Relaxed structures: InNbO4

Biaxial strain was applied to InNbO4 in the (001) plane. Positive strain is tensile. Indices refer to the conventional cell of the ordered crystal (Cmmm). On the tetragonal axes of the simpler crystal in which Nb and In aren't told apart, (001) is of the type {001}. The atoms and the rest of the lattice relaxed, so that the only stress is the imposed one.

InNbO4 (Cmmm), -1% biaxial strain in the (001) plane, relaxed in PBEsol (VASP):
{"group": "Cmmm", "cell": {"a": 6.695, "b": 6.91, "c": 3.155}, "sites": [["In", "2b", 0, 0.5, 0], ["Nb", "2d", 0, 0, 0.5], ["O", "4h", 0.2102, 0.5, 0.5], ["O", "4i", 0, 0.1817, 0]]}

InNbO4 (Cmmm), +1% biaxial strain in the (001) plane, relaxed in PBEsol (VASP):
{"group": "Cmmm", "cell": {"a": 6.83, "b": 7.049, "c": 3.117}, "sites": [["In", "2b", 0, 0.5, 0], ["Nb", "2d", 0, 0, 0.5], ["O", "4h", 0.212, 0.5, 0.5], ["O", "4i", 0, 0.1805, 0]]}

InNbO4 (Cmmm), +2% biaxial strain in the (001) plane, relaxed in PBEsol (VASP):
{"group": "Cmmm", "cell": {"a": 6.898, "b": 7.119, "c": 3.1}, "sites": [["In", "2b", 0, 0.5, 0], ["Nb", "2d", 0, 0, 0.5], ["O", "4h", 0.2128, 0.5, 0.5], ["O", "4i", 0, 0.1797, 0]]}

InNbO4 (Cmmm), +2% biaxial strain in the (001) plane, other dimensions held, relaxed in PBEsol (VASP):
{"group": "Cmmm", "cell": {"a": 6.898, "b": 7.119, "c": 3.135}, "sites": [["In", "2b", 0, 0.5, 0], ["Nb", "2d", 0, 0, 0.5], ["O", "4h", 0.2123, 0.5, 0.5], ["O", "4i", 0, 0.1788, 0]]}
